Relaxed structures: Ti5Si3

In Ti5Si3, one Ti atom in 20 (15-fold site) was replaced by Na, Cd or Au. All runs used one cell of 32 atoms, in which the atoms and the lattice relaxed.

Na substituting for Ti (15-fold site) in Ti5Si3 (P63/mcm), 1 in 20, relaxed in r2SCAN:
{"group": "Amm2", "cell": {"a": 10.328, "b": 12.949, "c": 7.45}, "sites": [["Na", "2b", 0.5, 0, 0.2272], ["Si", "2a", 0, 0, 0.6049], ["Si", "2b", 0.5, 0, 0.6155], ["Si", "4c", 0.2395, 0, 0.3942], ["Si", "4d", 0, 0.1955, 0.1964], ["Si", "4e", 0.5, 0.2027, 0.1981], ["Si", "8f", 0.251, 0.1956, 0.8043], ["Ti", "2a", 0, 0, 0.2489], ["Ti", "4c", 0.2512, 0, 0.751], ["Ti", "4d", 0, 0.1248, 0.8743], ["Ti", "4e", 0.5, 0.126, 0.8751], ["Ti", "8f", 0.1245, 0.1681, 0.5009], ["Ti", "8f", 0.2435, 0.1255, 0.125], ["Ti", "8f", 0.3735, 0.1647, 0.5011]]}

Na substituting for Ti (15-fold site) in Ti5Si3 (P63/mcm), 1 in 20, relaxed in PBEsol:
{"group": "Amm2", "cell": {"a": 10.238, "b": 12.874, "c": 7.41}, "sites": [["Na", "2b", 0.5, 0, 0.2266], ["Si", "2a", 0, 0, 0.6046], ["Si", "2b", 0.5, 0, 0.6145], ["Si", "4c", 0.2403, 0, 0.3951], ["Si", "4d", 0, 0.1959, 0.1966], ["Si", "4e", 0.5, 0.2033, 0.1985], ["Si", "8f", 0.2509, 0.1959, 0.804], ["Ti", "2a", 0, 0, 0.2479], ["Ti", "4c", 0.2508, 0, 0.7518], ["Ti", "4d", 0, 0.1245, 0.8747], ["Ti", "4e", 0.5, 0.1252, 0.8757], ["Ti", "8f", 0.1246, 0.168, 0.5008], ["Ti", "8f", 0.2437, 0.1252, 0.1245], ["Ti", "8f", 0.3735, 0.1651, 0.5011]]}

Na substituting for Ti (15-fold site) in Ti5Si3 (P63/mcm), 1 in 20, relaxed in r2SCAN+SOC:
{"group": "Amm2", "cell": {"a": 10.326, "b": 12.949, "c": 7.451}, "sites": [["Na", "2b", 0.5, 0, 0.2273], ["Si", "2a", 0, 0, 0.6049], ["Si", "2b", 0.5, 0, 0.6159], ["Si", "4c", 0.2394, 0, 0.3942], ["Si", "4d", 0, 0.1955, 0.1964], ["Si", "4e", 0.5, 0.2028, 0.1981], ["Si", "8f", 0.251, 0.1956, 0.8043], ["Ti", "2a", 0, 0, 0.2491], ["Ti", "4c", 0.2512, 0, 0.7509], ["Ti", "4d", 0, 0.1248, 0.8742], ["Ti", "4e", 0.5, 0.126, 0.8752], ["Ti", "8f", 0.1245, 0.1682, 0.5009], ["Ti", "8f", 0.2434, 0.1255, 0.125], ["Ti", "8f", 0.3735, 0.1646, 0.501]]}

Na substituting for Ti (15-fold site) in Ti5Si3 (P63/mcm), 1 in 20, relaxed in HSE06:
{"group": "Amm2", "cell": {"a": 10.298, "b": 12.882, "c": 7.42}, "sites": [["Na", "2b", 0.5, 0, 0.227], ["Si", "2a", 0, 0, 0.6051], ["Si", "2b", 0.5, 0, 0.6145], ["Si", "4c", 0.239, 0, 0.3943], ["Si", "4d", 0, 0.1955, 0.1966], ["Si", "4e", 0.5, 0.2027, 0.1983], ["Si", "8f", 0.2511, 0.1956, 0.8045], ["Ti", "2a", 0, 0, 0.2489], ["Ti", "4c", 0.2516, 0, 0.7509], ["Ti", "4d", 0, 0.1241, 0.8749], ["Ti", "4e", 0.5, 0.1254, 0.8751], ["Ti", "8f", 0.1241, 0.1683, 0.5013], ["Ti", "8f", 0.2431, 0.1249, 0.1243], ["Ti", "8f", 0.3731, 0.1644, 0.5009]]}

Cd substituting for Ti (15-fold site) in Ti5Si3 (P63/mcm), 1 in 20, relaxed in r2SCAN:
{"group": "Amm2", "cell": {"a": 10.289, "b": 12.899, "c": 7.455}, "sites": [["Cd", "2a", 0, 0, 0.2229], ["Si", "2a", 0, 0, 0.6164], ["Si", "2b", 0.5, 0, 0.6035], ["Si", "4c", 0.2625, 0, 0.3962], ["Si", "4d", 0, 0.2042, 0.1989], ["Si", "4e", 0.5, 0.1957, 0.1964], ["Si", "8f", 0.2484, 0.1956, 0.8043], ["Ti", "2b", 0.5, 0, 0.2484], ["Ti", "4c", 0.2495, 0, 0.7478], ["Ti", "4d", 0, 0.1244, 0.8782], ["Ti", "4e", 0.5, 0.1245, 0.8744], ["Ti", "8f", 0.126, 0.1644, 0.5007], ["Ti", "8f", 0.255, 0.125, 0.1255], ["Ti", "8f", 0.3749, 0.1685, 0.5007]]}

Cd substituting for Ti (15-fold site) in Ti5Si3 (P63/mcm), 1 in 20, relaxed in PBEsol:
{"group": "Amm2", "cell": {"a": 10.2, "b": 12.821, "c": 7.414}, "sites": [["Cd", "2a", 0, 0, 0.2255], ["Si", "2a", 0, 0, 0.6162], ["Si", "2b", 0.5, 0, 0.6031], ["Si", "4c", 0.2619, 0, 0.3966], ["Si", "4d", 0, 0.2048, 0.1991], ["Si", "4e", 0.5, 0.196, 0.1964], ["Si", "8f", 0.2484, 0.196, 0.8038], ["Ti", "2b", 0.5, 0, 0.2473], ["Ti", "4c", 0.2498, 0, 0.7483], ["Ti", "4d", 0, 0.1235, 0.8794], ["Ti", "4e", 0.5, 0.1242, 0.8747], ["Ti", "8f", 0.126, 0.1645, 0.5005], ["Ti", "8f", 0.2545, 0.1245, 0.1248], ["Ti", "8f", 0.3748, 0.1684, 0.5005]]}

Cd substituting for Ti (15-fold site) in Ti5Si3 (P63/mcm), 1 in 20, relaxed in r2SCAN+SOC:
{"group": "Amm2", "cell": {"a": 10.288, "b": 12.898, "c": 7.456}, "sites": [["Cd", "2a", 0, 0, 0.2229], ["Si", "2a", 0, 0, 0.6163], ["Si", "2b", 0.5, 0, 0.6035], ["Si", "4c", 0.2624, 0, 0.3962], ["Si", "4d", 0, 0.2042, 0.1989], ["Si", "4e", 0.5, 0.1957, 0.1964], ["Si", "8f", 0.2484, 0.1956, 0.8043], ["Ti", "2b", 0.5, 0, 0.2486], ["Ti", "4c", 0.2495, 0, 0.7477], ["Ti", "4d", 0, 0.1244, 0.8782], ["Ti", "4e", 0.5, 0.1245, 0.8744], ["Ti", "8f", 0.1259, 0.1644, 0.5007], ["Ti", "8f", 0.255, 0.1249, 0.1255], ["Ti", "8f", 0.3748, 0.1685, 0.5007]]}

Cd substituting for Ti (15-fold site) in Ti5Si3 (P63/mcm), 1 in 20, relaxed in HSE06:
{"group": "Amm2", "cell": {"a": 10.261, "b": 12.85, "c": 7.425}, "sites": [["Cd", "2b", 0.5, 0, 0.2238], ["Si", "2a", 0, 0, 0.6034], ["Si", "2b", 0.5, 0, 0.6161], ["Si", "4c", 0.2371, 0, 0.3964], ["Si", "4d", 0, 0.1957, 0.1966], ["Si", "4e", 0.5, 0.2044, 0.1988], ["Si", "8f", 0.2517, 0.1955, 0.8044], ["Ti", "2a", 0, 0, 0.248], ["Ti", "4c", 0.2506, 0, 0.7484], ["Ti", "4d", 0, 0.124, 0.8748], ["Ti", "4e", 0.5, 0.1243, 0.8779], ["Ti", "8f", 0.1251, 0.1685, 0.5009], ["Ti", "8f", 0.2441, 0.1246, 0.125], ["Ti", "8f", 0.3739, 0.1644, 0.5005]]}

Au substituting for Ti (15-fold site) in Ti5Si3 (P63/mcm), 1 in 20, relaxed in r2SCAN:
{"group": "Amm2", "cell": {"a": 10.269, "b": 12.793, "c": 7.469}, "sites": [["Au", "2a", 0, 0, 0.2271], ["Si", "2a", 0, 0, 0.6164], ["Si", "2b", 0.5, 0, 0.6031], ["Si", "4c", 0.2607, 0, 0.3964], ["Si", "4d", 0, 0.201, 0.1997], ["Si", "4e", 0.5, 0.1957, 0.1963], ["Si", "8f", 0.2479, 0.1962, 0.8039], ["Ti", "2b", 0.5, 0, 0.2493], ["Ti", "4c", 0.2495, 0, 0.7457], ["Ti", "4d", 0, 0.1222, 0.881], ["Ti", "4e", 0.5, 0.124, 0.8746], ["Ti", "8f", 0.1252, 0.1647, 0.501], ["Ti", "8f", 0.253, 0.1234, 0.1238], ["Ti", "8f", 0.3745, 0.1688, 0.5004]]}

Au substituting for Ti (15-fold site) in Ti5Si3 (P63/mcm), 1 in 20, relaxed in PBEsol:
{"group": "Amm2", "cell": {"a": 10.175, "b": 12.725, "c": 7.426}, "sites": [["Au", "2a", 0, 0, 0.2319], ["Si", "2a", 0, 0, 0.6158], ["Si", "2b", 0.5, 0, 0.6028], ["Si", "4c", 0.2592, 0, 0.3964], ["Si", "4d", 0, 0.2017, 0.1998], ["Si", "4e", 0.5, 0.196, 0.1962], ["Si", "8f", 0.2481, 0.1965, 0.8034], ["Ti", "2b", 0.5, 0, 0.248], ["Ti", "4c", 0.2498, 0, 0.7463], ["Ti", "4d", 0, 0.1214, 0.882], ["Ti", "4e", 0.5, 0.1236, 0.8748], ["Ti", "8f", 0.1252, 0.165, 0.501], ["Ti", "8f", 0.2524, 0.123, 0.1232], ["Ti", "8f", 0.3744, 0.1686, 0.5001]]}

Au substituting for Ti (15-fold site) in Ti5Si3 (P63/mcm), 1 in 20, relaxed in r2SCAN+SOC:
{"group": "Amm2", "cell": {"a": 10.265, "b": 12.788, "c": 7.47}, "sites": [["Au", "2a", 0, 0, 0.2279], ["Si", "2a", 0, 0, 0.6166], ["Si", "2b", 0.5, 0, 0.6031], ["Si", "4c", 0.2606, 0, 0.3963], ["Si", "4d", 0, 0.2009, 0.1997], ["Si", "4e", 0.5, 0.1956, 0.1962], ["Si", "8f", 0.2478, 0.1961, 0.8039], ["Ti", "2b", 0.5, 0, 0.2494], ["Ti", "4c", 0.2495, 0, 0.7454], ["Ti", "4d", 0, 0.1222, 0.8812], ["Ti", "4e", 0.5, 0.124, 0.8745], ["Ti", "8f", 0.1252, 0.1647, 0.501], ["Ti", "8f", 0.2529, 0.1234, 0.1238], ["Ti", "8f", 0.3744, 0.1689, 0.5004]]}

Au substituting for Ti (15-fold site) in Ti5Si3 (P63/mcm), 1 in 20, relaxed in HSE06:
{"group": "Amm2", "cell": {"a": 10.247, "b": 12.738, "c": 7.44}, "sites": [["Au", "2a", 0, 0, 0.2282], ["Si", "2a", 0, 0, 0.617], ["Si", "2b", 0.5, 0, 0.6032], ["Si", "4c", 0.2616, 0, 0.3963], ["Si", "4d", 0, 0.2015, 0.1995], ["Si", "4e", 0.5, 0.1956, 0.1963], ["Si", "8f", 0.2475, 0.1961, 0.804], ["Ti", "2b", 0.5, 0, 0.2491], ["Ti", "4c", 0.2492, 0, 0.7459], ["Ti", "4d", 0, 0.1222, 0.8812], ["Ti", "4e", 0.5, 0.1236, 0.875], ["Ti", "8f", 0.1255, 0.1642, 0.5004], ["Ti", "8f", 0.254, 0.1232, 0.1233], ["Ti", "8f", 0.3746, 0.169, 0.5007]]}
